Relaxed structures: Au3Cu2

In Au3Cu2, one Au atom in 21 (next to 9 Au and 3 Cu) was replaced by Ag, Cd or Pt. All runs used one cell of 35 atoms, in which the atoms and the lattice relaxed.

Au3Cu2 (R-3m), relaxed in BEEF-vdW (VASP):
{"group": "R-3m", "cell": {"a": 2.918, "c": 33.397}, "sites": [["Au", "3a", 0, 0, 0], ["Au", "6c", 0, 0, 0.2047], ["Cu", "6c", 0, 0, 0.398]]}

Ag substituting for Au (next to 9 Au and 3 Cu) in Au3Cu2 (R-3m), 1 in 21, relaxed in r2SCAN (our DFT code):
{"group": "R3", "cell": {"a": 7.576, "c": 32.534}, "sites": [["Ag", "3a", 0, 0, 0.7975], ["Au", "3a", 0, 0, 0.2045], ["Au", "3a", 0, 0, 0.9999], ["Au", "9b", 0.0472, 0.2377, 0.6663], ["Au", "9b", 0.0476, 0.2388, 0.872], ["Au", "9b", 0.0482, 0.2399, 0.4614], ["Au", "9b", 0.1411, 0.7137, 0.7947], ["Au", "9b", 0.1422, 0.7136, 0.2046], ["Au", "9b", 0.1434, 0.7152, 0.0003], ["Cu", "3a", 0, 0, 0.398], ["Cu", "3a", 0, 0, 0.6017], ["Cu", "9b", 0.0441, 0.2373, 0.0645], ["Cu", "9b", 0.05, 0.2369, 0.2688], ["Cu", "9b", 0.1414, 0.7138, 0.6022], ["Cu", "9b", 0.1468, 0.7134, 0.3979]]}

Ag substituting for Au (next to 9 Au and 3 Cu) in Au3Cu2 (R-3m), 1 in 21, relaxed in PBEsol (our DFT code):
{"group": "R3", "cell": {"a": 7.489, "c": 32.453}, "sites": [["Ag", "3a", 0, 0, 0.2029], ["Au", "3a", 0, 0, 0.7958], ["Au", "3a", 0, 0, 0], ["Au", "9b", 0.0471, 0.8091, 0.4625], ["Au", "9b", 0.0475, 0.8083, 0.8713], ["Au", "9b", 0.0482, 0.8099, 0.6665], ["Au", "9b", 0.1419, 0.4272, 0.2047], ["Au", "9b", 0.1425, 0.4282, 0.7954], ["Au", "9b", 0.1429, 0.4289, 0.0002], ["Cu", "3a", 0, 0, 0.3983], ["Cu", "3a", 0, 0, 0.6019], ["Cu", "9b", 0.0471, 0.8113, 0.2686], ["Cu", "9b", 0.0475, 0.8091, 0.0647], ["Cu", "9b", 0.1413, 0.4289, 0.6019], ["Cu", "9b", 0.1447, 0.4288, 0.398]]}

Ag substituting for Au (next to 9 Au and 3 Cu) in Au3Cu2 (R-3m), 1 in 21, relaxed in BEEF-vdW (VASP):
{"group": "R3", "cell": {"a": 7.717, "c": 33.407}, "sites": [["Ag", "3a", 0, 0, 0.7976], ["Au", "3a", 0, 0, 0.2043], ["Au", "3a", 0, 0, 0], ["Au", "9b", 0.0473, 0.2377, 0.6664], ["Au", "9b", 0.0476, 0.2387, 0.8717], ["Au", "9b", 0.0481, 0.2397, 0.4618], ["Au", "9b", 0.1414, 0.7139, 0.7951], ["Au", "9b", 0.1422, 0.7135, 0.2043], ["Au", "9b", 0.1435, 0.7153, 0.0002], ["Cu", "3a", 0, 0, 0.3982], ["Cu", "3a", 0, 0, 0.6016], ["Cu", "9b", 0.0444, 0.2375, 0.0647], ["Cu", "9b", 0.0502, 0.2374, 0.2686], ["Cu", "9b", 0.1416, 0.7139, 0.602], ["Cu", "9b", 0.1458, 0.7138, 0.398]]}

Cd substituting for Au (next to 9 Au and 3 Cu) in Au3Cu2 (R-3m), 1 in 21, relaxed in r2SCAN (our DFT code):
{"group": "R3", "cell": {"a": 7.598, "c": 32.495}, "sites": [["Au", "3a", 0, 0, 0.0007], ["Au", "3a", 0, 0, 0.7955], ["Au", "9b", 0.046, 0.8073, 0.8719], ["Au", "9b", 0.0473, 0.8094, 0.4623], ["Au", "9b", 0.0501, 0.8112, 0.6663], ["Au", "9b", 0.1411, 0.4271, 0.2055], ["Au", "9b", 0.1416, 0.4272, 0.7939], ["Au", "9b", 0.1429, 0.4295, 0.0004], ["Cd", "3a", 0, 0, 0.2014], ["Cu", "3a", 0, 0, 0.3984], ["Cu", "3a", 0, 0, 0.6021], ["Cu", "9b", 0.0466, 0.8116, 0.2692], ["Cu", "9b", 0.0478, 0.8055, 0.0643], ["Cu", "9b", 0.1412, 0.4312, 0.6024], ["Cu", "9b", 0.1493, 0.4299, 0.3977]]}

Cd substituting for Au (next to 9 Au and 3 Cu) in Au3Cu2 (R-3m), 1 in 21, relaxed in PBEsol (our DFT code):
{"group": "R3", "cell": {"a": 7.502, "c": 32.49}, "sites": [["Au", "3a", 0, 0, 0.2043], ["Au", "3a", 0, 0, 0.9998], ["Au", "9b", 0.0471, 0.2389, 0.4619], ["Au", "9b", 0.0471, 0.2373, 0.6665], ["Au", "9b", 0.0479, 0.2393, 0.872], ["Au", "9b", 0.1414, 0.7132, 0.7953], ["Au", "9b", 0.1425, 0.7136, 0.2041], ["Au", "9b", 0.1444, 0.7164, 0], ["Cd", "3a", 0, 0, 0.7978], ["Cu", "3a", 0, 0, 0.398], ["Cu", "3a", 0, 0, 0.6017], ["Cu", "9b", 0.0451, 0.2369, 0.0646], ["Cu", "9b", 0.0518, 0.2382, 0.2687], ["Cu", "9b", 0.1414, 0.7148, 0.6021], ["Cu", "9b", 0.1417, 0.7143, 0.3976]]}

Cd substituting for Au (next to 9 Au and 3 Cu) in Au3Cu2 (R-3m), 1 in 21, relaxed in BEEF-vdW (VASP):
{"group": "R3", "cell": {"a": 7.737, "c": 33.408}, "sites": [["Au", "3a", 0, 0, 0.0004], ["Au", "3a", 0, 0, 0.7957], ["Au", "9b", 0.0462, 0.8079, 0.8716], ["Au", "9b", 0.0471, 0.8093, 0.4625], ["Au", "9b", 0.0502, 0.8114, 0.6666], ["Au", "9b", 0.1415, 0.4277, 0.2051], ["Au", "9b", 0.1418, 0.4272, 0.7943], ["Au", "9b", 0.1431, 0.4295, 0.0002], ["Cd", "3a", 0, 0, 0.2017], ["Cu", "3a", 0, 0, 0.3984], ["Cu", "3a", 0, 0, 0.6021], ["Cu", "9b", 0.0474, 0.8088, 0.2691], ["Cu", "9b", 0.0482, 0.8069, 0.0644], ["Cu", "9b", 0.1411, 0.4302, 0.6022], ["Cu", "9b", 0.148, 0.4289, 0.3979]]}

Pt substituting for Au (next to 9 Au and 3 Cu) in Au3Cu2 (R-3m), 1 in 21, relaxed in r2SCAN (our DFT code):
{"group": "R3", "cell": {"a": 7.553, "c": 32.598}, "sites": [["Au", "3a", 0, 0, 0.7953], ["Au", "3a", 0, 0, 0.9996], ["Au", "9b", 0.0449, 0.8074, 0.6662], ["Au", "9b", 0.0488, 0.8103, 0.4612], ["Au", "9b", 0.0499, 0.8103, 0.8719], ["Au", "9b", 0.1421, 0.4273, 0.0005], ["Au", "9b", 0.1433, 0.4295, 0.7959], ["Au", "9b", 0.1443, 0.4272, 0.2049], ["Cu", "3a", 0, 0, 0.3977], ["Cu", "3a", 0, 0, 0.6019], ["Cu", "9b", 0.0455, 0.8109, 0.0647], ["Cu", "9b", 0.0463, 0.8174, 0.2684], ["Cu", "9b", 0.141, 0.4317, 0.3979], ["Cu", "9b", 0.1429, 0.4272, 0.6021], ["Pt", "3a", 0, 0, 0.2045]]}

Pt substituting for Au (next to 9 Au and 3 Cu) in Au3Cu2 (R-3m), 1 in 21, relaxed in PBEsol (our DFT code):
{"group": "R3", "cell": {"a": 7.476, "c": 32.46}, "sites": [["Au", "3a", 0, 0, 0.0001], ["Au", "3a", 0, 0, 0.2043], ["Au", "9b", 0.0473, 0.2372, 0.8705], ["Au", "9b", 0.0479, 0.239, 0.6664], ["Au", "9b", 0.0499, 0.2394, 0.4622], ["Au", "9b", 0.1414, 0.7123, 0.0004], ["Au", "9b", 0.1434, 0.7162, 0.7954], ["Au", "9b", 0.1436, 0.7153, 0.2047], ["Cu", "3a", 0, 0, 0.3982], ["Cu", "3a", 0, 0, 0.6021], ["Cu", "9b", 0.0442, 0.2362, 0.2686], ["Cu", "9b", 0.0487, 0.2386, 0.0647], ["Cu", "9b", 0.1433, 0.7129, 0.6018], ["Cu", "9b", 0.149, 0.7131, 0.3985], ["Pt", "3a", 0, 0, 0.7958]]}

Pt substituting for Au (next to 9 Au and 3 Cu) in Au3Cu2 (R-3m), 1 in 21, relaxed in BEEF-vdW (VASP):
{"group": "R3", "cell": {"a": 7.693, "c": 33.428}, "sites": [["Au", "3a", 0, 0, 0.7955], ["Au", "3a", 0, 0, 0.9997], ["Au", "9b", 0.0451, 0.8076, 0.6662], ["Au", "9b", 0.0488, 0.8104, 0.4616], ["Au", "9b", 0.0502, 0.8105, 0.8715], ["Au", "9b", 0.1421, 0.4275, 0.0003], ["Au", "9b", 0.1436, 0.4297, 0.7963], ["Au", "9b", 0.1442, 0.427, 0.2046], ["Cu", "3a", 0, 0, 0.3978], ["Cu", "3a", 0, 0, 0.6017], ["Cu", "9b", 0.0458, 0.8111, 0.0649], ["Cu", "9b", 0.046, 0.8164, 0.2681], ["Cu", "9b", 0.1402, 0.431, 0.3981], ["Cu", "9b", 0.1437, 0.4273, 0.6019], ["Pt", "3a", 0, 0, 0.2046]]}
